Relaxed structures: TiSn3Se8

Biaxial strain was applied to TiSn3Se8 in the (100) plane. Positive strain is tensile. Indices refer to the conventional cell of the ordered crystal (C2/m). On the hexagonal axes of the simpler crystal in which Ti and Sn aren't told apart, (100) is of the type {0001}. The atoms and the rest of the lattice relaxed, so that the only stress is the imposed one.

TiSn3Se8 (C2/m), -1% biaxial strain in the (100) plane, relaxed in r2SCAN+D3(BJ) (VASP):
{"group": "C2/m", "cell": {"a": 25.573, "b": 3.725, "c": 6.521, "beta": 104.26}, "sites": [["Se", "4i", 0.0606, 0, 0.4079], ["Se", "4i", 0.0621, 0.5, 0.8809], ["Se", "4i", 0.1853, 0.5, 0.3549], ["Se", "4i", 0.1855, 0, 0.8546], ["Sn", "2a", 0, 0, 0], ["Sn", "4i", 0.2498, 0, 0.2504], ["Ti", "2d", 0, 0.5, 0.5]]}

TiSn3Se8 (C2/m), -1% biaxial strain in the (100) plane, relaxed in PBE+D3(BJ) (VASP):
{"group": "C2/m", "cell": {"a": 24.517, "b": 3.731, "c": 6.571, "beta": 105.54}, "sites": [["Se", "4i", 0.0636, 0, 0.4133], ["Se", "4i", 0.0656, 0.5, 0.8768], ["Se", "4i", 0.181, 0.5, 0.3495], ["Se", "4i", 0.1815, 0, 0.8491], ["Sn", "2a", 0, 0, 0], ["Sn", "4i", 0.2497, 0, 0.2509], ["Ti", "2d", 0, 0.5, 0.5]]}

TiSn3Se8 (C2/m), +1% biaxial strain in the (100) plane, relaxed in r2SCAN+D3(BJ) (VASP):
{"group": "C2/m", "cell": {"a": 25.044, "b": 3.8, "c": 6.653, "beta": 104.9}, "sites": [["Se", "4i", 0.0605, 0, 0.4084], ["Se", "4i", 0.0622, 0.5, 0.8806], ["Se", "4i", 0.1847, 0.5, 0.3541], ["Se", "4i", 0.185, 0, 0.8538], ["Sn", "2a", 0, 0, 0], ["Sn", "4i", 0.2498, 0, 0.2504], ["Ti", "2d", 0, 0.5, 0.5]]}

TiSn3Se8 (C2/m), +1% biaxial strain in the (100) plane, relaxed in PBE+D3(BJ) (VASP):
{"group": "C2/m", "cell": {"a": 23.994, "b": 3.806, "c": 6.704, "beta": 106.18}, "sites": [["Se", "4i", 0.0636, 0, 0.4144], ["Se", "4i", 0.0656, 0.5, 0.8767], ["Se", "4i", 0.1805, 0.5, 0.3483], ["Se", "4i", 0.1809, 0, 0.8489], ["Sn", "2a", 0, 0, 0], ["Sn", "4i", 0.2498, 0, 0.2513], ["Ti", "2d", 0, 0.5, 0.5]]}

TiSn3Se8 (C2/m), +2% biaxial strain in the (100) plane, relaxed in r2SCAN+D3(BJ) (VASP):
{"group": "C2/m", "cell": {"a": 24.783, "b": 3.838, "c": 6.719, "beta": 105.29}, "sites": [["Se", "4i", 0.0606, 0, 0.4086], ["Se", "4i", 0.0623, 0.5, 0.8796], ["Se", "4i", 0.1844, 0.5, 0.3534], ["Se", "4i", 0.1848, 0, 0.8531], ["Sn", "2a", 0, 0, 0], ["Sn", "4i", 0.2498, 0, 0.2504], ["Ti", "2d", 0, 0.5, 0.5]]}

TiSn3Se8 (C2/m), +2% biaxial strain in the (100) plane, relaxed in PBE+D3(BJ) (VASP):
{"group": "C2/m", "cell": {"a": 23.762, "b": 3.844, "c": 6.77, "beta": 106.41}, "sites": [["Se", "4i", 0.0636, 0, 0.4145], ["Se", "4i", 0.0655, 0.5, 0.8759], ["Se", "4i", 0.1803, 0.5, 0.3481], ["Se", "4i", 0.1807, 0, 0.849], ["Sn", "2a", 0, 0, 0], ["Sn", "4i", 0.2499, 0, 0.2515], ["Ti", "2d", 0, 0.5, 0.5]]}

TiSn3Se8 (C2/m), +2% biaxial strain in the (100) plane, other dimensions held, relaxed in r2SCAN+D3(BJ) (VASP):
{"group": "C2/m", "cell": {"a": 25.321, "b": 3.838, "c": 6.719, "beta": 104.86}, "sites": [["Se", "4i", 0.0594, 0, 0.4074], ["Se", "4i", 0.061, 0.5, 0.8794], ["Se", "4i", 0.1858, 0.5, 0.3551], ["Se", "4i", 0.1861, 0, 0.8548], ["Sn", "2a", 0, 0, 0], ["Sn", "4i", 0.2498, 0, 0.2503], ["Ti", "2d", 0, 0.5, 0.5]]}

TiSn3Se8 (C2/m), +2% biaxial strain in the (100) plane, other dimensions held, relaxed in PBE+D3(BJ) (VASP):
{"group": "C2/m", "cell": {"a": 24.271, "b": 3.844, "c": 6.77, "beta": 106.19}, "sites": [["Se", "4i", 0.0624, 0, 0.7112], ["Se", "4i", 0.0644, 0.5, 0.2533], ["Se", "4i", 0.1816, 0.5, 0.014], ["Se", "4i", 0.182, 0, 0.5145], ["Sn", "2a", 0, 0, 0], ["Sn", "4i", 0.2498, 0, 0.2485], ["Ti", "2d", 0, 0.5, 0.5]]}
